Relaxed structures: Mo3Al

In Mo3Al, one Al atom in 8 was replaced by Si, Sn or Pb. All runs used one cell of 32 atoms, in which the atoms and the lattice relaxed.

Si substituting for Al in Mo3Al (Pm-3n), 1 in 8, relaxed in r2SCAN:
{"group": "Im-3", "cell": {"a": 9.877}, "sites": [["Al", "6b", 0, 0, 0.5], ["Al", "8c", 0.25, 0.25, 0.25], ["Mo", "24g", 0, 0.1247, 0.2481], ["Mo", "24g", 0, 0.3751, 0.2502], ["Si", "2a", 0, 0, 0]]}

Si substituting for Al in Mo3Al (Pm-3n), 1 in 8, relaxed in PBEsol:
{"group": "Im-3", "cell": {"a": 9.825}, "sites": [["Al", "6b", 0, 0, 0.5], ["Al", "8c", 0.25, 0.25, 0.25], ["Mo", "24g", 0, 0.1247, 0.2482], ["Mo", "24g", 0, 0.3751, 0.2502], ["Si", "2a", 0, 0, 0]]}

Sn substituting for Al in Mo3Al (Pm-3n), 1 in 8, relaxed in r2SCAN:
{"group": "Im-3", "cell": {"a": 9.933}, "sites": [["Al", "6b", 0, 0, 0.5], ["Al", "8c", 0.25, 0.25, 0.25], ["Mo", "24g", 0, 0.1265, 0.2548], ["Mo", "24g", 0, 0.3753, 0.2505], ["Sn", "2a", 0, 0, 0]]}

Sn substituting for Al in Mo3Al (Pm-3n), 1 in 8, relaxed in PBEsol:
{"group": "Im-3", "cell": {"a": 9.879}, "sites": [["Al", "6b", 0, 0, 0.5], ["Al", "8c", 0.25, 0.25, 0.25], ["Mo", "24g", 0, 0.1264, 0.2547], ["Mo", "24g", 0, 0.3753, 0.2504], ["Sn", "2a", 0, 0, 0]]}

Pb substituting for Al in Mo3Al (Pm-3n), 1 in 8, relaxed in r2SCAN:
{"group": "Im-3", "cell": {"a": 9.949}, "sites": [["Al", "6b", 0, 0, 0.5], ["Al", "8c", 0.25, 0.25, 0.25], ["Mo", "24g", 0, 0.1271, 0.2568], ["Mo", "24g", 0, 0.3755, 0.2507], ["Pb", "2a", 0, 0, 0]]}

Pb substituting for Al in Mo3Al (Pm-3n), 1 in 8, relaxed in PBEsol:
{"group": "Im-3", "cell": {"a": 9.895}, "sites": [["Al", "6b", 0, 0, 0.5], ["Al", "8c", 0.25, 0.25, 0.25], ["Mo", "24g", 0, 0.127, 0.2567], ["Mo", "24g", 0, 0.3754, 0.2507], ["Pb", "2a", 0, 0, 0]]}
